Relaxed structures: MoFeSn

Biaxial strain was applied to MoFeSn in the (0001) plane. Positive strain is tensile. The atoms and the rest of the lattice relaxed, so that the only stress is the imposed one.

MoFeSn (P63/mmc), -1% biaxial strain in the (0001) plane, spin-polarized, relaxed in PBEsol (VASP):
{"group": "P6_3/mmc", "cell": {"a": 4.418, "c": 5.358}, "sites": [["Fe", "2d", "1/3", "2/3", 0.75], ["Mo", "2a", 0, 0, 0], ["Sn", "2c", "1/3", "2/3", 0.25]]}

MoFeSn (P63/mmc), -2% biaxial strain in the (0001) plane, spin-polarized, relaxed in PBEsol (VASP):
{"group": "P6_3/mmc", "cell": {"a": 4.374, "c": 5.399}, "sites": [["Fe", "2d", "1/3", "2/3", 0.75], ["Mo", "2a", 0, 0, 0], ["Sn", "2c", "1/3", "2/3", 0.25]]}

MoFeSn (P63/mmc), -3% biaxial strain in the (0001) plane, spin-polarized, relaxed in PBEsol (VASP):
{"group": "P6_3/mmc", "cell": {"a": 4.329, "c": 5.444}, "sites": [["Fe", "2d", "1/3", "2/3", 0.75], ["Mo", "2a", 0, 0, 0], ["Sn", "2c", "1/3", "2/3", 0.25]]}

MoFeSn (P63/mmc), -3% biaxial strain in the (0001) plane, other dimensions held, spin-polarized, relaxed in PBEsol (VASP):
{"group": "P6_3/mmc", "cell": {"a": 4.329, "c": 5.319}, "sites": [["Fe", "2d", "1/3", "2/3", 0.75], ["Mo", "2a", 0, 0, 0], ["Sn", "2c", "1/3", "2/3", 0.25]]}
